Relaxed structures: SnO

Sheets with different numbers of (010) layers were taken from layered SnO, stacked as in the bulk. Each sheet stands free in vacuum, and its atoms and in-plane lattice relaxed.

SnO (Pca21), relaxed in vdW-DF (SIESTA):
{"group": "Pca2_1", "cell": {"a": 5.729, "b": 6.195, "c": 5.342}, "sites": [["O", "4a", 0.1187, 0.1019, 0.3735], ["Sn", "4a", 0.0296, 0.2116, 0.9924]]}

A sheet of SnO (Pca21), 1 layer, relaxed in r2SCAN+rVV10 (our DFT code):
8
Lattice="5.0528 0 0 0 5.4321 0 0 0 15.6082" pbc="T T F"
Sn 2.554 0.154 6.517
Sn 0.027 2.562 6.517
O 0.65 0.669 7.256
O 3.177 2.047 7.256
O 0.65 3.385 8.352
O 3.177 4.763 8.352
Sn 2.554 2.87 9.092
Sn 0.027 5.278 9.092

A sheet of SnO (Pca21), 1 layer, relaxed in rVV10 (our DFT code):
8
Lattice="5.1569 0 0 0 5.5272 0 0 0 15.6082" pbc="T T F"
Sn 2.622 0.145 6.501
Sn 0.043 2.618 6.501
O 0.648 0.655 7.199
O 3.227 2.109 7.199
O 0.648 3.418 8.409
O 3.227 4.873 8.409
Sn 2.622 2.909 9.107
Sn 0.043 5.382 9.107

A sheet of SnO (Pca21), 1 layer, relaxed in vdW-DF (SIESTA):
8
Lattice="5.3033 0 0 0 5.7428 0 0 0 15.6082" pbc="T T F"
Sn 2.701 0.179 6.489
Sn 0.049 2.693 6.489
O 0.662 0.669 7.176
O 3.313 2.202 7.176
O 0.662 3.541 8.432
O 3.313 5.074 8.432
Sn 2.701 3.05 9.119
Sn 0.049 5.564 9.119

A sheet of SnO (Pca21), 2 layers, relaxed in r2SCAN+rVV10 (our DFT code):
16
Lattice="5.0571 0 0 0 5.3837 0 0 0 21.2873" pbc="T T F"
Sn 2.557 0.133 6.524
Sn 0.028 2.558 6.524
O 0.654 0.665 7.251
O 3.183 2.026 7.251
O 0.652 3.364 8.373
O 3.181 4.712 8.373
Sn 2.55 2.823 9.102
Sn 0.022 5.253 9.102
Sn 2.55 0.131 12.185
Sn 0.022 2.561 12.185
O 0.652 0.672 12.914
O 3.181 2.02 12.914
O 0.654 3.357 14.036
O 3.183 4.718 14.036
Sn 2.557 2.825 14.763
Sn 0.028 5.25 14.763

A sheet of SnO (Pca21), 2 layers, relaxed in rVV10 (our DFT code):
16
Lattice="5.1699 0 0 0 5.4962 0 0 0 21.2873" pbc="T T F"
Sn 2.625 0.133 6.481
Sn 0.04 2.616 6.481
O 0.657 0.658 7.176
O 3.242 2.091 7.176
O 0.655 3.411 8.392
O 3.24 4.833 8.392
Sn 2.62 2.88 9.089
Sn 0.035 5.364 9.089
Sn 2.62 0.132 12.198
Sn 0.035 2.616 12.198
O 0.655 0.663 12.895
O 3.24 2.085 12.895
O 0.657 3.406 14.112
O 3.242 4.839 14.112
Sn 2.625 2.881 14.806
Sn 0.04 5.364 14.806

A sheet of SnO (Pca21), 2 layers, relaxed in vdW-DF (SIESTA):
16
Lattice="5.3212 0 0 0 5.7349 0 0 0 21.2873" pbc="T T F"
Sn 2.708 0.175 6.234
Sn 0.047 2.693 6.234
O 0.67 0.673 6.917
O 3.331 2.194 6.917
O 0.665 3.541 8.179
O 3.326 5.062 8.179
Sn 2.705 3.041 8.86
Sn 0.045 5.561 8.86
Sn 2.705 0.174 12.427
Sn 0.045 2.694 12.427
O 0.665 0.673 13.109
O 3.326 2.194 13.109
O 0.67 3.541 14.371
O 3.331 5.062 14.371
Sn 2.708 3.042 15.054
Sn 0.047 5.56 15.054
